Relaxed structures: MoN

Films of MoN with (11-20) faces were cut to different thicknesses. Each has the bulk's composition, and bare surfaces. The in-plane lattice was held at the bulk's, and all atoms relaxed.

The (11-20) surface of MoN (P63/mmc), 4.2 Å film, relaxed in PBEsol (VASP):
24
Lattice="11.3089 0 0 0 4.9069 0 0 0 15.833" pbc="T T F"
N 7.026 0.872 6.565
N 9.938 0.872 6.565
N 1.371 4.035 6.565
N 4.283 4.035 6.565
Mo 8.482 2.282 6.7
Mo 0 2.453 6.686
Mo 5.654 2.453 6.686
Mo 2.827 2.625 6.7
Mo 0 0 7.916
Mo 5.654 0 7.916
Mo 8.482 0.01 7.916
N 1.403 1.556 7.916
N 4.251 1.556 7.916
N 7.058 3.351 7.916
N 9.906 3.351 7.916
Mo 2.827 4.897 7.916
Mo 8.482 2.282 9.133
Mo 0 2.453 9.147
Mo 5.654 2.453 9.147
Mo 2.827 2.625 9.133
N 7.026 0.872 9.268
N 9.938 0.872 9.268
N 1.371 4.035 9.268
N 4.283 4.035 9.268

The (11-20) surface of MoN (P63/mmc), 5.7 Å film, relaxed in PBEsol (VASP):
32
Lattice="11.3089 0 0 0 4.9069 0 0 0 17.2495" pbc="T T F"
N 7.034 0.904 6.583
N 9.929 0.904 6.583
Mo 8.482 2.358 6.642
Mo 2.827 2.549 6.642
N 1.38 4.003 6.583
N 4.274 4.003 6.583
Mo 0 2.453 6.766
Mo 5.654 2.453 6.766
Mo 0 0 7.859
Mo 5.654 0 7.859
Mo 8.482 0.067 7.861
N 1.504 1.569 7.879
N 4.15 1.569 7.879
N 7.158 3.338 7.879
N 9.805 3.338 7.879
Mo 2.827 4.84 7.861
N 7.158 0.885 9.371
N 9.805 0.885 9.371
Mo 2.827 2.387 9.388
Mo 0 2.453 9.39
Mo 5.654 2.453 9.39
Mo 8.482 2.52 9.388
N 1.504 4.022 9.371
N 4.15 4.022 9.371
Mo 0 0 10.483
Mo 5.654 0 10.483
Mo 2.827 0.095 10.607
Mo 8.482 4.812 10.607
N 1.38 1.549 10.667
N 4.274 1.549 10.667
N 7.034 3.358 10.667
N 9.929 3.358 10.667

The (11-20) surface of MoN (P63/mmc), 7.1 Å film, relaxed in PBEsol (VASP):
40
Lattice="11.3089 0 0 0 4.9069 0 0 0 18.666" pbc="T T F"
N 7.045 0.892 6.558
N 9.918 0.892 6.558
Mo 8.482 2.329 6.614
Mo 2.827 2.578 6.614
N 1.391 4.015 6.558
N 4.264 4.015 6.558
Mo 0 2.453 6.694
Mo 5.654 2.453 6.694
Mo 0 0 7.833
Mo 5.654 0 7.833
Mo 8.482 0.025 7.862
N 1.481 1.611 7.897
N 4.173 1.611 7.897
N 7.136 3.296 7.897
N 9.828 3.296 7.897
Mo 2.827 4.882 7.862
N 7.129 0.825 9.333
N 9.834 0.825 9.333
Mo 2.827 2.415 9.333
Mo 0 2.453 9.333
Mo 5.654 2.453 9.333
Mo 8.482 2.492 9.333
N 1.475 4.082 9.333
N 4.18 4.082 9.333
Mo 0 0 10.833
Mo 5.654 0 10.833
Mo 8.482 0.025 10.804
N 1.481 1.611 10.769
N 4.173 1.611 10.769
N 7.136 3.296 10.769
N 9.828 3.296 10.769
Mo 2.827 4.882 10.804
Mo 0 2.453 11.972
Mo 5.654 2.453 11.972
N 7.045 0.892 12.108
N 9.918 0.892 12.108
Mo 8.482 2.329 12.052
Mo 2.827 2.578 12.052
N 1.391 4.015 12.108
N 4.264 4.015 12.108
